Computed properties of Nb4SnSe8 (F-43m)

The starting structure is a calculated one from the Alexandria database (agm003671295).

How was it computed?
Structure relaxed by r2SCAN in our DFT code. Relaxed separately: PBEsol (our DFT code) and the machine-learned potential PET-OMAD-S.

Computing times, on virtual CPUs of a shared AMD EPYC server
Method | k-points | One run
r2SCAN (our DFT code) | 4×4×4 | 41 s on 1 CPU
r2SCAN (VASP) | 4×4×4 | not given
PBEsol (our DFT code) | 4×4×4 | 25 s on 1 CPU
r2SCAN+SOC (our DFT code) | 4×4×4 | 32 s on 4 CPUs
TASK (VASP) | 4×4×4 | not given
HSE06 (our DFT code) | 2×2×2 | 66 s on 1 CPU
HSE06 (VASP) | 2×2×2 | not given
PET-OMAD-S | n/a | under 1 s on 1 CPU
One run is the wall time to compute the 13-atom cell from scratch, at fixed geometry with those k-points, plus any analysis of its bands, orbitals and charges, which differs between methods. Semilocal runs correct the energies, forces and stresses of HSE06 (our DFT code) and HSE06 (VASP) for a coarse k-mesh, and a single run's time leaves them out.

Where are the atoms?
data_Nb4SnSe8
_symmetry_space_group_name_H-M 'F-43m'
_symmetry_Int_Tables_number 216
_cell_length_a 10.656
_cell_length_b 10.656
_cell_length_c 10.656
_cell_angle_alpha 90
_cell_angle_beta 90
_cell_angle_gamma 90
loop_
_atom_site_label
_atom_site_fract_x
_atom_site_fract_y
_atom_site_fract_z
Se1 0.1406 0.1406 0.8594
Se2 0.1329 0.1329 0.3671
Nb1 0.1009 0.1009 0.6009
Sn1 0 0 0

Sn has 4 Se at 2.60 Å.

What is known of its stability?
At 0 K, PBEsol finds it unstable, with imaginary vibration at the zone centre (down to 79i cm⁻¹).

What does the calculation predict?
Property | Method and value
Formation energy (eV/atom) | r2SCAN gives −0.876, PBEsol gives −0.772, PET-OMAD-S gives −0.779
Volume per atom (Å³) | r2SCAN gives 23.27, PBEsol gives 22.45, PET-OMAD-S gives 22.45
Bulk modulus (GPa) | PET-OMAD-S gives 63
Highest TO phonon at Γ (cm⁻¹) | PBEsol gives 293, PET-OMAD-S gives 286

It has no band gap in r2SCAN. It has none in HSE06 either.